Relaxed structures: Al2BAs3

Shear strain was applied to Al2BAs3 between [001] and [100]. The strain is the decrease of the right angle between them, in hundredths of a radian. Indices refer to the conventional cell of the ordered crystal (Imm2). Only the atoms relaxed in the strained cells.

Al2BAs3 (Imm2), relaxed in LDA (GPAW):
{"group": "Imm2", "cell": {"a": 3.726, "b": 11.328, "c": 5.424}, "sites": [["Al", "4d", 0, 0.3372, 0.9985], ["As", "2b", 0, 0.5, 0.7026], ["As", "4d", 0, 0.1498, 0.7778], ["B", "2a", 0, 0, 0.9949]]}

Al2BAs3 (Imm2), +0.75% shear strain between [001] and [100], relaxed in PBEsol (VASP):
{"group": "Cm", "cell": {"a": 6.611, "b": 11.419, "c": 3.757, "beta": 124.2}, "sites": [["Al", "4b", 0.0015, 0.3372, 0.0001], ["As", "2a", 0.2974, 0.5, 0.2985], ["As", "4b", 0.2222, 0.1498, 0.2227], ["B", "2a", 0.0052, 0, 0.0058]]}

Al2BAs3 (Imm2), +0.75% shear strain between [001] and [100], relaxed in LDA (SIESTA):
{"group": "Cm", "cell": {"a": 6.58, "b": 11.368, "c": 3.744, "beta": 124.25}, "sites": [["Al", "4b", 0.4984, 0.1631, 0.9998], ["As", "2a", 0.2043, 0, 0.7033], ["As", "4b", 0.2767, 0.3498, 0.7762], ["B", "2a", 0.4953, 0.5, 0.9948]]}

Al2BAs3 (Imm2), +1.5% shear strain between [001] and [100], relaxed in PBEsol (VASP):
{"group": "Cm", "cell": {"a": 6.588, "b": 11.419, "c": 3.757, "beta": 123.91}, "sites": [["Al", "4b", 0.0015, 0.3372, 0.9988], ["As", "2a", 0.2973, 0.5, 0.2995], ["As", "4b", 0.2222, 0.1498, 0.2232], ["B", "2a", 0.0053, 0, 0.0065]]}

Al2BAs3 (Imm2), +1.5% shear strain between [001] and [100], relaxed in LDA (SIESTA):
{"group": "Cm", "cell": {"a": 6.557, "b": 11.368, "c": 3.744, "beta": 123.96}, "sites": [["Al", "4b", 0.4984, 0.1631, 0.0011], ["As", "2a", 0.2043, 0, 0.7022], ["As", "4b", 0.2767, 0.3497, 0.7757], ["B", "2a", 0.4953, 0.5, 0.9942]]}

Al2BAs3 (Imm2), +2.25% shear strain between [001] and [100], relaxed in PBEsol (VASP):
{"group": "Cm", "cell": {"a": 6.564, "b": 11.419, "c": 3.757, "beta": 123.61}, "sites": [["Al", "4b", 0.0015, 0.3372, 0.9975], ["As", "2a", 0.2973, 0.5, 0.3005], ["As", "4b", 0.2222, 0.1498, 0.2237], ["B", "2a", 0.0053, 0, 0.0071]]}

Al2BAs3 (Imm2), +2.25% shear strain between [001] and [100], relaxed in LDA (GPAW):
{"group": "Cm", "cell": {"a": 6.512, "b": 11.328, "c": 3.726, "beta": 123.61}, "sites": [["Al", "4b", 0.4984, 0.1628, 0.0025], ["As", "2a", 0.2027, 0, 0.6994], ["As", "4b", 0.2779, 0.3502, 0.7763], ["B", "2a", 0.4948, 0.5, 0.993]]}
